Relaxed structures: C2HgN2O2

In C2HgN2O2, every O atom was replaced by S, Se or Te. Each began in the structure of C2HgN2O2, and the atoms and the lattice relaxed within its symmetry.

C2HgN2O2 (Cmce), relaxed in r2SCAN+D3(BJ) (VASP):
{"group": "Cmce", "cell": {"a": 5.357, "b": 10.573, "c": 7.413}, "sites": [["C", "8f", 0, 0.1789, 0.9039], ["Hg", "4a", 0, 0, 0], ["N", "8f", 0, 0.212, 0.3809], ["O", "8f", 0, 0.0968, 0.3559]]}

C2HgN2O2 (Cmce), relaxed in rev-vdW-DF2 (VASP):
{"group": "Cmce", "cell": {"a": 5.435, "b": 10.622, "c": 7.498}, "sites": [["C", "8f", 0, 0.1787, 0.9045], ["Hg", "4a", 0, 0, 0], ["N", "8f", 0, 0.2122, 0.3814], ["O", "8f", 0, 0.0971, 0.3558]]}

C2HgN2O2 (Cmce), relaxed in vdW-DF-cx (SIESTA):
{"group": "Cmce", "cell": {"a": 5.429, "b": 10.754, "c": 7.144}, "sites": [["C", "8f", 0, 0.1747, 0.8963], ["Hg", "4a", 0, 0, 0], ["N", "8f", 0, 0.214, 0.3834], ["O", "8f", 0, 0.0977, 0.364]]}

C2HgN2S2 (Cmce), unstable to distortion according to a learned potential, relaxed in r2SCAN+D3(BJ) (VASP):
{"group": "Cmce", "cell": {"a": 6.255, "b": 11.871, "c": 7.177}, "sites": [["C", "8f", 0, 0.1642, 0.9147], ["Hg", "4a", 0, 0, 0], ["N", "8f", 0, 0.2375, 0.4034], ["S", "8f", 0, 0.1013, 0.4019]]}

C2HgN2S2 (Cmce), unstable to distortion according to a learned potential, relaxed in rev-vdW-DF2 (VASP):
{"group": "Cmce", "cell": {"a": 6.282, "b": 11.899, "c": 7.221}, "sites": [["C", "8f", 0, 0.1641, 0.9132], ["Hg", "4a", 0, 0, 0], ["N", "8f", 0, 0.2372, 0.4022], ["S", "8f", 0, 0.1004, 0.4009]]}

C2HgN2Se2 (Cmce), unstable to distortion according to a learned potential, relaxed in rev-vdW-DF2 (VASP):
{"group": "Cmce", "cell": {"a": 6.342, "b": 13.074, "c": 7.341}, "sites": [["C", "8f", 0, 0.1442, 0.8921], ["Hg", "4a", 0, 0, 0], ["N", "8f", 0, 0.224, 0.8209], ["Se", "8f", 0, 0.0696, 0.4101]]}

C2HgN2Se2 (Cmce), unstable to distortion according to a learned potential, relaxed in vdW-DF-cx (SIESTA):
{"group": "Cmce", "cell": {"a": 6.258, "b": 13.074, "c": 7.22}, "sites": [["C", "8f", 0, 0.143, 0.1105], ["Hg", "4a", 0, 0, 0], ["N", "8f", 0, 0.2242, 0.1873], ["Se", "8f", 0, 0.0724, 0.5912]]}

C2HgN2Te2 (Cmce), unstable to distortion according to a learned potential, relaxed in rev-vdW-DF2 (VASP):
{"group": "Cmce", "cell": {"a": 6.446, "b": 13.708, "c": 7.68}, "sites": [["C", "8f", 0, 0.1361, 0.8882], ["Hg", "4a", 0, 0, 0], ["N", "8f", 0, 0.2113, 0.8166], ["Te", "8f", 0, 0.0813, 0.4054]]}
